Tetragonal LaAu4Al3 from first principles

This crystal was derived from LaAu4Ga3 (P4/mmm) by replacing Ga by Al.

How was it computed?
Our DFT code relaxed the cell in r2SCAN, with our DFT code's soft PAW datasets, plane waves to 500 eV, Gaussian smearing of 0.1 eV. A copy was also relaxed with the hybrid HSE06 (our DFT code) and PBEsol (our DFT code).

Computing times, on virtual CPUs of a shared AMD EPYC server
Method | k-points | One run
r2SCAN (our DFT code) | 8×8×5 | 49 s on 1 CPU
PBEsol (our DFT code) | 8×8×5 | 73 s on 1 CPU
r2SCAN+rVV10 (VASP) | 8×8×5 | not given
TM (VASP) | 8×8×5 | not given
HSE06 (our DFT code) | 7×7×4 | 66 s on 4 CPUs
HISS (our DFT code) | 7×7×4 | 44 s on 4 CPUs
One run is the wall time to compute the 8-atom cell from scratch, at fixed geometry with those k-points, plus any analysis of its bands, orbitals and charges, which differs between methods.

HSE06 tends to make a metal's bands too wide and its moments too large, so a GGA is often nearer to measurement. The density of states is a broadened average over interpolated bands, and can be 20% or more from the value at the Fermi level itself.

Where are the atoms?
The crystal is tetragonal (P4/mmm). Its primitive cell in JSON:
{"lattice_angstrom": [[4.4591, 0.0, 0.0], [0.0, 4.4591, 0.0], [0.0, 0.0, 8.0663]], "species": ["Al", "Al", "Al", "La", "Au", "Au", "Au", "Au"], "fractional": [[0.0, 0.0, 0.5], [0.5, 0.5, 0.1633], [0.5, 0.5, 0.8367], [0.0, 0.0, 0.0], [0.0, 0.5, 0.3207], [0.0, 0.5, 0.6793], [0.5, 0.0, 0.3207], [0.5, 0.0, 0.6793]]}

What is known of its stability?
At 0 K, PBEsol finds no imaginary vibration at the zone centre.

What does the calculation predict?
Property | r2SCAN | HSE06 | PBEsol
Formation energy (eV/atom) | −0.591 | −0.570 | −0.557
Volume per atom (Å³) | 20.05 | 20.04 | 19.60
Bulk modulus (GPa) | 102 | 100 | 106
Density of states at E_F (states/eV per atom) | 0.51 | 0.47 | 0.54
Shear modulus (GPa) | 29 | n/a | 29
Debye temperature from elasticity (K) | 206 | n/a | 204

It has no band gap in r2SCAN, and the states at the Fermi level are mainly Al p and La d. It has none in HSE06 or HISS either.